Crystal record: Ti3ZnN2 (P63/mmc)

The starting structure is a calculated one, made by putting other elements into a structure from the Materials Project or the Crystallography Open Database and relaxing it with the learned potential PET-OMat.

Method
Structure relaxed by r2SCAN in a DFT program. Relaxed separately: the hybrid HSE06 and PBEsol.

Computing times, on virtual CPUs of a shared AMD EPYC server
Method | k-points | One run
r2SCAN | 13×13×2 | 50 s on 1 CPU
PBEsol | 13×13×2 | 30 s on 1 CPU
r2SCAN+D3(BJ) | 13×13×2 | 25 s on 1 CPU
HSE06 | 12×12×2 | 31 s on 6 CPUs
HISS | 12×12×2 | 43 s on 6 CPUs
PBEsol+DMFT (w2dynamics) | 16×16×2 | not given
One run is the wall time to compute the 12-atom cell from scratch, at fixed geometry with those k-points, plus any analysis of its bands, orbitals and charges, which differs between methods. DMFT's k-points and times are for primitive cells, which can have fewer atoms, and one run covers its bands and all the iterations of its loop.

The resistivity is only the part that phonons cause in a perfect, ordered crystal, by the Boltzmann equation with harmonic phonons and no thermal expansion. In tests, half of 74 compounds measured 1.1 to 2 times r2SCAN's value, or 1.2 to 2.1 times PBEsol's, in part from their defects. A quarter measured more, carbides often several times as much, and a few about a third less than was computed. The mean over directions is the inverse of the mean conductivity, and is near a polycrystal's value. HSE06 tends to make a metal's bands too wide and its moments too large, so a GGA is often nearer to measurement.

Properties
Property | Method and value
Formation energy (eV/atom) | r2SCAN gives −1.411, HSE06 gives −1.354, PBEsol gives −1.406
Volume per atom (Å³) | r2SCAN gives 11.86, HSE06 gives 11.80, PBEsol gives 11.64
Resistivity from phonons at 300 K (mean over directions), in μΩ cm | r2SCAN gives 51.1, PBEsol gives 42.0
Bulk modulus (GPa) | PBEsol gives 177

It has no band gap in r2SCAN, and the states at the Fermi level are mainly Ti d. It has none in HSE06 or HISS either. Dynamical mean-field theory (PBEsol+DMFT in w2dynamics; U = 4.6 eV and J = 0.57 eV on Ti d; a static U of 6 eV on N p) describes the paramagnet at 600 K. Such results depend on U and J, and some true Mott insulators stay metals. The paramagnet is a Fermi liquid. It has a mass enhancement of 1.2 and no large unscreened d moment.

Stability
At 0 K, r2SCAN finds no imaginary vibration in a supercell of 600 atoms.

Structure
The crystal is hexagonal (P63/mmc). Its primitive cell in extended XYZ format, in Å:
12
Lattice="3.0243 0 0 -1.5121 2.6191 0 0 0 17.9692" pbc="T T T"
N 0 1.746 10.241
N 1.512 0.873 7.728
N 1.512 0.873 1.256
N 0 1.746 16.713
Ti 0 0 0
Ti 0 0 8.985
Ti 0 1.746 2.302
Ti 1.512 0.873 15.667
Ti 1.512 0.873 11.287
Ti 0 1.746 6.682
Zn 0 0 4.492
Zn 0 0 13.477